Relaxed structures: Ga3B3N4As2

In Ga3B3N4As2, every Ga atom was replaced by Al or In. Each began in the structure of Ga3B3N4As2, and the atoms and the lattice relaxed within its symmetry.

Ga3B3N4As2 (Amm2), unstable to distortion according to a learned potential, relaxed in rev-vdW-DF2 (VASP) (doubtful: two programs disagree under rev-vdW-DF2):
{"group": "Amm2", "cell": {"a": 6.392, "b": 3.084, "c": 17.117}, "sites": [["As", "2a", 0, 0, 0.7434], ["As", "2b", 0.5, 0, 0.6025], ["B", "2a", 0, 0, 0.9765], ["B", "2b", 0.5, 0, 0.1741], ["B", "2b", 0.5, 0, 0.8005], ["Ga", "2a", 0, 0, 0.3351], ["Ga", "2a", 0, 0, 0.6116], ["Ga", "2b", 0.5, 0, 0.4488], ["N", "2a", 0, 0, 0.057], ["N", "2a", 0, 0, 0.4406], ["N", "2b", 0.5, 0, 0.2581], ["N", "2b", 0.5, 0, 0.8851]]}

Ga3B3N4As2 (Amm2), unstable to distortion according to a learned potential, relaxed in r2SCAN+rVV10 (VASP):
{"group": "Amm2", "cell": {"a": 6.484, "b": 3.074, "c": 16.896}, "sites": [["As", "2a", 0, 0, 0.7438], ["As", "2b", 0.5, 0, 0.6004], ["B", "2a", 0, 0, 0.977], ["B", "2b", 0.5, 0, 0.172], ["B", "2b", 0.5, 0, 0.8005], ["Ga", "2a", 0, 0, 0.335], ["Ga", "2a", 0, 0, 0.6123], ["Ga", "2b", 0.5, 0, 0.4497], ["N", "2a", 0, 0, 0.0582], ["N", "2a", 0, 0, 0.4409], ["N", "2b", 0.5, 0, 0.2572], ["N", "2b", 0.5, 0, 0.8861]]}

Ga3B3N4As2 (Amm2), unstable to distortion according to a learned potential, relaxed in SCAN+rVV10 (VASP):
{"group": "Amm2", "cell": {"a": 6.468, "b": 3.065, "c": 16.928}, "sites": [["As", "2a", 0, 0, 0.7421], ["As", "2b", 0.5, 0, 0.6031], ["B", "2a", 0, 0, 0.975], ["B", "2b", 0.5, 0, 0.1746], ["B", "2b", 0.5, 0, 0.8021], ["Ga", "2a", 0, 0, 0.3331], ["Ga", "2a", 0, 0, 0.6107], ["Ga", "2b", 0.5, 0, 0.4509], ["N", "2a", 0, 0, 0.056], ["N", "2a", 0, 0, 0.4389], ["N", "2b", 0.5, 0, 0.2594], ["N", "2b", 0.5, 0, 0.8873]]}

Al3B3N4As2 (Amm2), unstable to distortion according to a learned potential, relaxed in r2SCAN+D3(BJ) (VASP):
{"group": "Amm2", "cell": {"a": 6.389, "b": 3.035, "c": 16.821}, "sites": [["Al", "2a", 0, 0, 0.3334], ["Al", "2a", 0, 0, 0.608], ["Al", "2b", 0.5, 0, 0.45], ["As", "2a", 0, 0, 0.7403], ["As", "2b", 0.5, 0, 0.6018], ["B", "2a", 0, 0, 0.9754], ["B", "2b", 0.5, 0, 0.1747], ["B", "2b", 0.5, 0, 0.804], ["N", "2a", 0, 0, 0.057], ["N", "2a", 0, 0, 0.4375], ["N", "2b", 0.5, 0, 0.2605], ["N", "2b", 0.5, 0, 0.8907]]}

Al3B3N4As2 (Amm2), unstable to distortion according to a learned potential, relaxed in rev-vdW-DF2 (VASP):
{"group": "Amm2", "cell": {"a": 6.274, "b": 3.056, "c": 17.015}, "sites": [["Al", "2a", 0, 0, 0.3353], ["Al", "2a", 0, 0, 0.609], ["Al", "2b", 0.5, 0, 0.4476], ["As", "2a", 0, 0, 0.7417], ["As", "2b", 0.5, 0, 0.6017], ["B", "2a", 0, 0, 0.9767], ["B", "2b", 0.5, 0, 0.1746], ["B", "2b", 0.5, 0, 0.8021], ["N", "2a", 0, 0, 0.0577], ["N", "2a", 0, 0, 0.4392], ["N", "2b", 0.5, 0, 0.2593], ["N", "2b", 0.5, 0, 0.8884]]}

In3B3N4As2 (Amm2), unstable to distortion according to a learned potential, relaxed in rev-vdW-DF2 (VASP):
{"group": "Amm2", "cell": {"a": 5.784, "b": 2.847, "c": 24.302}, "sites": [["As", "2a", 0, 0, 0.6864], ["As", "2b", 0.5, 0, 0.666], ["B", "2a", 0, 0, 0.9642], ["B", "2b", 0.5, 0, 0.2264], ["B", "2b", 0.5, 0, 0.8147], ["In", "2a", 0, 0, 0.344], ["In", "2a", 0, 0, 0.5812], ["In", "2b", 0.5, 0, 0.4386], ["N", "2a", 0, 0, 0.0222], ["N", "2a", 0, 0, 0.4358], ["N", "2b", 0.5, 0, 0.283], ["N", "2b", 0.5, 0, 0.8708]]}

In3B3N4As2 (Amm2), unstable to distortion according to a learned potential, relaxed in r2SCAN+rVV10 (VASP):
{"group": "Amm2", "cell": {"a": 5.744, "b": 2.834, "c": 24.317}, "sites": [["As", "2a", 0, 0, 0.6842], ["As", "2b", 0.5, 0, 0.6673], ["B", "2a", 0, 0, 0.9643], ["B", "2b", 0.5, 0, 0.2272], ["B", "2b", 0.5, 0, 0.8154], ["In", "2a", 0, 0, 0.3447], ["In", "2a", 0, 0, 0.5802], ["In", "2b", 0.5, 0, 0.4376], ["N", "2a", 0, 0, 0.022], ["N", "2a", 0, 0, 0.4356], ["N", "2b", 0.5, 0, 0.2836], ["N", "2b", 0.5, 0, 0.8712]]}

In3B3N4As2 (Amm2), unstable to distortion according to a learned potential, relaxed in SCAN+rVV10 (VASP):
{"group": "Amm2", "cell": {"a": 5.74, "b": 2.825, "c": 24.532}, "sites": [["As", "2a", 0, 0, 0.6823], ["As", "2b", 0.5, 0, 0.6689], ["B", "2a", 0, 0, 0.9642], ["B", "2b", 0.5, 0, 0.2284], ["B", "2b", 0.5, 0, 0.8153], ["In", "2a", 0, 0, 0.3462], ["In", "2a", 0, 0, 0.5793], ["In", "2b", 0.5, 0, 0.4366], ["N", "2a", 0, 0, 0.0214], ["N", "2a", 0, 0, 0.436], ["N", "2b", 0.5, 0, 0.2841], ["N", "2b", 0.5, 0, 0.8706]]}

In3B3N4As2 (Amm2), held on the lattice of Ga3B3N4As2, relaxed in r2SCAN+D3(BJ) (VASP):
{"group": "Amm2", "cell": {"a": 6.485, "b": 3.069, "c": 16.884}, "sites": [["As", "2a", 0, 0, 0.2588], ["As", "2b", 0.5, 0, 0.394], ["B", "2a", 0, 0, 0.0271], ["B", "2b", 0.5, 0, 0.2021], ["B", "2b", 0.5, 0, 0.8264], ["In", "2a", 0, 0, 0.3876], ["In", "2a", 0, 0, 0.6631], ["In", "2b", 0.5, 0, 0.542], ["N", "2a", 0, 0, 0.5527], ["N", "2a", 0, 0, 0.9496], ["N", "2b", 0.5, 0, 0.1199], ["N", "2b", 0.5, 0, 0.7434]]}

In3B3N4As2 (Amm2), held on the lattice of Ga3B3N4As2, relaxed in rev-vdW-DF2 (VASP):
{"group": "Amm2", "cell": {"a": 6.392, "b": 3.084, "c": 17.116}, "sites": [["As", "2a", 0, 0, 0.7416], ["As", "2b", 0.5, 0, 0.6062], ["B", "2a", 0, 0, 0.9736], ["B", "2b", 0.5, 0, 0.1741], ["B", "2b", 0.5, 0, 0.797], ["In", "2a", 0, 0, 0.3381], ["In", "2a", 0, 0, 0.6128], ["In", "2b", 0.5, 0, 0.4568], ["N", "2a", 0, 0, 0.0506], ["N", "2a", 0, 0, 0.4479], ["N", "2b", 0.5, 0, 0.2562], ["N", "2b", 0.5, 0, 0.8785]]}
